In4Al2B2Sb3As5 (Pm)

In4Al2B2Sb3As5 was derived from In2AlBSb4 (Pmm2; itself made from InAlSb2 by substitution) by replacing 62.5% of the Sb by As in an ordered pattern, then rearranging the As and Sb atoms into a pattern of space group Pm.

r2SCAN: meta-GGA DFT (VASP), gave the structure
HSE06: hybrid DFT (VASP), at the r2SCAN geometry
LDA: plane-wave DFT (GPAW), relaxed for itself

Computing times, on virtual CPUs of a shared server
Method | k-points | One run
r2SCAN (VASP) | 4×4×3 | not given
r2SCAN (GPAW) | 4×4×3 | 18 min on 8 CPUs
LDA (GPAW) | 4×4×3 | 4.1 min on 8 CPUs
SCAN (VASP) | 4×4×3 | not given
HSE06 (VASP) | 2×2×2 | not given
One run is the wall time to compute the 16-atom cell from scratch, at fixed geometry with those k-points, plus any analysis of its bands, orbitals and charges, which differs between methods.

The HSE06 k-mesh misses a band edge, which was reached by a step of 0.11 eV along the r2SCAN bands.

data_In4Al2B2Sb3As5
_symmetry_space_group_name_H-M 'Pm'
_symmetry_Int_Tables_number 6
_cell_length_a 7.239
_cell_length_b 8.237
_cell_length_c 7.243
_cell_angle_alpha 90
_cell_angle_beta 111.37
_cell_angle_gamma 90
loop_
_atom_site_label
_atom_site_fract_x
_atom_site_fract_y
_atom_site_fract_z
B1 0.9761 0.5 0.0009
B2 0.5125 0.5 0.5194
Al1 0.007 0 0.9924
Al2 0.5135 0 0.4865
In1 0.9858 0.2696 0.4963
In2 0.5126 0.2564 0.0141
As1 0.8767 0 0.6233
As2 0.3737 0 0.1262
As3 0.897 0.2739 0.1051
Sb1 0.3943 0.2698 0.6108
As4 0.8377 0.5 0.6584
Sb2 0.3456 0.5 0.1625

Property | Method and value
Band gap (eV) | r2SCAN gives 0.05, HSE06 gives 0.20, LDA gives 0.00
Formation energy (eV/atom) | r2SCAN gives −0.091, LDA gives 0.023
Volume per atom (Å³) | r2SCAN gives 25.14, LDA gives 24.00

At 0 K, the machine-learned potential PET-OMAD-S+D3(BJ) finds no imaginary vibration at the zone centre. In r2SCAN another ordering, of space group C2, lies 14 meV/atom lower.